Co3NiCu (R3m)

The starting structure is that of Co (Fm-3m), with 1/5 of the Co replaced by Ni and 1/5 of the Co replaced by Cu in one ordered arrangement.

We optimised the atoms and lattice with plane-wave PBEsol in Quantum ESPRESSO, keeping the symmetry. For comparison we relaxed it with the machine-learned potential SevenNet-0.

Computing times, on virtual CPUs of a shared server
Method | k-points | One run
PBEsol (Quantum ESPRESSO) | 18×18×18 | 6.9 min on 16 CPUs
SevenNet-0 | n/a | under 1 s on 1 CPU
One run is the wall time to compute the 5-atom cell from scratch, at fixed geometry with those k-points, plus any analysis of its bands, orbitals and charges, which differs between methods.

The density of states is a broadened average over interpolated bands, and can be 20% or more from the value at the Fermi level itself. The spins were started parallel, and another order may lie lower. The k-mesh alone can make changes of about 3% in the density of states, so its trend here is hardly resolved.

data_Co3NiCu
_symmetry_space_group_name_H-M 'R3m'
_symmetry_Int_Tables_number 160
_cell_length_a 2.454
_cell_length_b 2.454
_cell_length_c 30.395
_cell_angle_alpha 90
_cell_angle_beta 90
_cell_angle_gamma 120
loop_
_atom_site_label
_atom_site_fract_x
_atom_site_fract_y
_atom_site_fract_z
Co1 0 0 0.0017
Co2 0 0 0.8004
Co3 0 0 0.1976
Ni1 0 0 0.4004
Cu1 0 0 0.5999

Property | Method and value
Formation energy (eV/atom) | PBEsol gives 0.056, SevenNet-0 gives 0.052
Spin moment per atom (μB) | PBEsol gives 1.11
Volume per atom (Å³) | PBEsol gives 10.56, SevenNet-0 gives 11.11
Bulk modulus (GPa) | SevenNet-0 gives 218
Density of states at E_F (states/eV per atom) | PBEsol gives 0.90

It has no band gap in PBEsol, and the states at the Fermi level are mainly Co d and Ni d. The force field EAM disagrees on the bulk modulus, giving 163 GPa.

At 0 K, SevenNet-0 finds no imaginary vibration in a supercell of 80 atoms. In PBEsol it is unstable against its elements.